Pr2Fe3B4C2 (C2/c)

The starting structure is that of Ce2Re3B6 (C2/c), with Ce replaced by Pr, Re replaced by Fe, and the B on one of its sites replaced by C.

Method
VASP relaxed the atoms and the lattice in PBE, with PBE PAW potentials (B, C, Fe_pv, Pr_3), a 520 eV cutoff, Gaussian smearing of 0.1 eV and 5×5×4 k-points along the computed cell's own vectors. The spins are collinear and spin–orbit coupling is left out, so no moment has an orbital part. An atom's moment is the part within a sphere round it, so the atoms' moments needn't add up to the cell's. In a test, such moments on V to Ni lay typically 0.2 to 0.4 μB from measured ordered moments. In a test, a search of spin orders like the one below ended with antiparallel spins for three in four known antiferromagnets, and with parallel ones for seven in eight ferromagnets.

Computing times, on virtual CPUs of a shared server
Method | k-points | Work | Runs | Total CPU time
PBE (VASP) | 5×5×4 | 1 cell of 22 atoms, relaxed | 7 | 5.7 h
A total includes any relaxation, mostly from another method's geometry, and further runs for band edges, spin states, other properties or references, whose cells and meshes can differ.

The 4f electrons of Pr are frozen in the core, as in Pr³⁺, so no computed moment includes theirs. By Hund's rules the free ion has 3.2 μB, from spin and orbit together, and a crystal's field can lower that. The PBE formation energy is against the pure elements, each relaxed by the same method, and has no fitted corrections. In a test on known compounds, such values lay typically 0.05 eV per atom from measured enthalpies, and over 0.18 in one case of ten. It doesn't show whether the crystal is stable against other compounds.

Structure
The crystal is monoclinic (C2/c). Its 22-atom cell in POSCAR format:
Pr2Fe3B4C2
1.0
3.1203 -5.0739 0.0236
3.1203 5.0739 0.0236
-0.0808 0 7.5658
B C Fe Pr
8 4 6 4
Direct
0.8428 0.758 0.3718
0.242 0.1572 0.1282
0.1572 0.242 0.6282
0.758 0.8428 0.8718
0.8269 0.4222 0.0218
0.5778 0.1731 0.4782
0.1731 0.5778 0.9782
0.4222 0.8269 0.5218
0.6424 0.558 0.9665
0.442 0.3576 0.5335
0.3576 0.442 0.0335
0.558 0.6424 0.4665
0.5858 0.4142 0.25
0.4142 0.5858 0.75
0.1966 0.0099 0.4089
0.9901 0.8034 0.0911
0.8034 0.9901 0.5911
0.0099 0.1966 0.9089
0.5717 0.9166 0.1778
0.0834 0.4283 0.3222
0.4283 0.0834 0.8222
0.9166 0.5717 0.6778

Spin moments in μB, without the 4f electrons of Pr, in the same order of atoms:
PBE: −0.05 −0.05 −0.05 −0.05 −0.03 −0.03 −0.03 −0.03 0.01 0.01 0.01 0.01 0.88 0.88 1.05 1.05 1.05 1.05 −0.02 −0.02 −0.02 −0.02

Results
Net spin moment of the 22-atom cell, without the 4f electrons of Pr: PBE gives 5.43 μB
Formation energy: PBE gives −0.105 eV/atom
Volume: PBE gives 10.89 Å³ per atom

In PBE the state given has parallel spins, and no gap or one of under 0.1 eV. Its spins started with sizes of 3 μB on Fe. The crystal was first relaxed from a start with parallel spins, and two other patterns of signs were then tried at that geometry. The first state is the one given. The nearest other had antiparallel spins that cancel, and lay 45 meV per atom of Fe above it. An order that wasn't tried may lie lower. The relaxation kept the symmetry of the atoms and their starting spins. Any distortions of under 0.02 Å were then averaged out.